Trigonal Y2Ga2AlN5 from first principles

Y2Ga2AlN5 was derived from Sc2Ga2AlN5 (R3m; itself made from ScN by substitution) by replacing Sc by Y.

How was it computed?
We optimised the atoms and lattice with plane-wave LDA in VASP, keeping the symmetry. For comparison we relaxed it with the machine-learned potential SevenNet-0.

Computing times, on virtual CPUs of a shared server
Method | k-points | One run
LDA (VASP) | 9×9×9 | 4.1 min on 1 CPU
SevenNet-0 | n/a | under 1 s on 1 CPU
One run is the wall time to compute the 10-atom cell from scratch, at fixed geometry with those k-points, plus any analysis of its bands, orbitals and charges, which differs between methods.

A machine-learned potential finds that this structure, once disturbed, distorts and gains at least 74 meV per atom.

Where are the atoms?
data_Y2Ga2AlN5
_symmetry_space_group_name_H-M 'R3m'
_symmetry_Int_Tables_number 160
_cell_length_a 3.148
_cell_length_b 3.148
_cell_length_c 38.121
_cell_angle_alpha 90
_cell_angle_beta 90
_cell_angle_gamma 120
loop_
_atom_site_label
_atom_site_fract_x
_atom_site_fract_y
_atom_site_fract_z
N1 0 0 0.3002
N2 0 0 0.8915
N3 0 0 0.4969
N4 0 0 0.1007
N5 0 0 0.7095
Al1 0 0 0.4053
Y1 0 0 0.0054
Y2 0 0 0.5956
Ga1 0 0 0.1953
Ga2 0 0 0.7996

Y has 6 N at 2.31 to 2.34 Å; Al has 6 N at 2.12 to 2.13 Å; Ga has 6 N at 2.14 to 2.19 Å.

What is known of its stability?
At 0 K, SevenNet-0 finds it unstable, with imaginary vibration at the zone centre (down to 151i cm⁻¹).

What does the calculation predict?
Property | LDA | SevenNet-0
Band gap (eV) | 0.32 | n/a
Formation energy (eV/atom) | −1.129 | −0.809
Volume per atom (Å³) | 10.90 | 11.47
Harmonic-mean electron mass (m_e) | 0.275 | n/a
Harmonic-mean hole mass (m_e) | 0.47 | n/a

In LDA the gap is indirect; the valence edge is mainly N p; the conduction edge is mainly Y d.